Relaxed structures: LaSe2

In LaSe2, a fraction x of the Se atoms was replaced by S. Every composition used one cell of 12 atoms with 8 of these sites, and the atoms and the lattice relaxed.

LaSe2 (P21/c), relaxed in HSE06 (VASP):
{"group": "P2_1/c", "cell": {"a": 8.58, "b": 4.27, "c": 8.532, "beta": 90.26}, "sites": [["La", "4e", 0.2237, 0.2177, 0.3728], ["Se", "4e", 0.1341, 0.7409, 0.1257], ["Se", "4e", 0.4973, 0.67, 0.3855]]}

LaSe2 (P21/c), relaxed in PBEsol (VASP):
{"group": "P2_1/c", "cell": {"a": 8.503, "b": 4.205, "c": 8.406, "beta": 90.1}, "sites": [["La", "4e", 0.224, 0.2263, 0.3733], ["Se", "4e", 0.1356, 0.7437, 0.1251], ["Se", "4e", 0.4986, 0.6863, 0.3815]]}

La4Se7S (P1), relaxed in HSE06 (VASP):
12
Lattice="8.5206 0.0015 -0.0061 0.0007 4.2456 -0.0036 -0.0356 -0.0071 8.4972" pbc="T T T"
Se 4.289 0.733 0.98
S 1.143 3.131 1.074
La 6.675 3.075 1.074
La 1.874 0.89 3.113
Se 7.363 1.025 3.173
Se 4.222 2.827 3.253
Se 4.245 1.378 5.21
Se 1.118 3.224 5.316
La 6.576 3.313 5.323
Se 7.346 1.097 7.431
La 1.862 1.225 7.456
Se 4.2 3.522 7.524

La4Se7S (P1), relaxed in PBEsol (VASP):
12
Lattice="8.4463 -0.0008 0.0064 -0.0004 4.1808 -0.0013 -0.0229 -0.0027 8.3726" pbc="T T T"
Se 4.25 0.798 1.006
S 1.148 3.103 1.052
La 6.614 3.058 1.063
La 1.86 0.92 3.077
Se 7.29 1.02 3.144
Se 4.2 2.848 3.178
Se 4.2 1.283 5.173
Se 1.129 3.162 5.236
La 6.523 3.224 5.251
Se 7.28 1.071 7.333
La 1.855 1.166 7.361
Se 4.188 3.411 7.393

La4Se7S (P1), relaxed in r2SCAN (VASP):
12
Lattice="8.5617 0.0011 -0.0028 0.0006 4.2591 -0.0028 -0.0325 -0.0057 8.5209" pbc="T T T"
Se 4.307 0.754 0.995
S 1.147 3.145 1.076
La 6.709 3.092 1.079
La 1.882 0.903 3.123
Se 7.402 1.028 3.184
Se 4.245 2.853 3.254
Se 4.267 1.365 5.236
Se 1.125 3.234 5.33
La 6.613 3.315 5.34
Se 7.386 1.1 7.456
La 1.872 1.221 7.478
Se 4.225 3.518 7.54

La4Se3S5 (P1), relaxed in PBEsol (VASP):
12
Lattice="8.2742 -0.0092 0.0143 -0.0046 4.1127 -0.002 -0.0145 -0.0039 8.1813" pbc="T T T"
S 4.142 0.598 0.936
S 1.118 3.039 1.022
La 6.446 2.957 1.007
La 1.862 0.913 3.048
Se 7.15 0.995 3.083
Se 4.126 2.868 3.159
S 4.128 1.457 5.045
S 1.114 3.125 5.125
La 6.449 3.189 5.193
La 1.78 1.121 7.141
S 7.136 1.041 7.171
Se 4.078 3.294 7.23

La2SeS3 (Pc), relaxed in PBEsol (VASP):
{"group": "Pc", "cell": {"a": 8.222, "b": 4.085, "c": 8.136, "beta": 90.0}, "sites": [["La", "2a", 0.2177, 0.0339, 0.8722], ["La", "2a", 0.7814, 0.4786, 0.1273], ["S", "2a", 0.1354, 0.4935, 0.1251], ["S", "2a", 0.499, 0.3949, 0.3844], ["S", "2a", 0.8641, 0.0101, 0.8746], ["Se", "2a", 0.5024, 0.0479, 0.6163]]}

La2SeS3 (Pc), relaxed in r2SCAN (VASP):
{"group": "Pc", "cell": {"a": 8.325, "b": 4.161, "c": 8.291, "beta": 90.16}, "sites": [["La", "2a", 0.2182, 0.0395, 0.8712], ["La", "2a", 0.7817, 0.4678, 0.1278], ["S", "2a", 0.1339, 0.4891, 0.1258], ["S", "2a", 0.4974, 0.3928, 0.3884], ["S", "2a", 0.8659, 0.013, 0.8737], ["Se", "2a", 0.5028, 0.0666, 0.6131]]}

LaS2 (P21/c), relaxed in HSE06 (VASP):
{"group": "P2_1/c", "cell": {"a": 8.167, "b": 4.132, "c": 8.192, "beta": 90.13}, "sites": [["La", "4e", 0.2233, 0.2078, 0.3697], ["S", "4e", 0.1349, 0.7354, 0.1262], ["S", "4e", 0.4973, 0.6483, 0.3963]]}
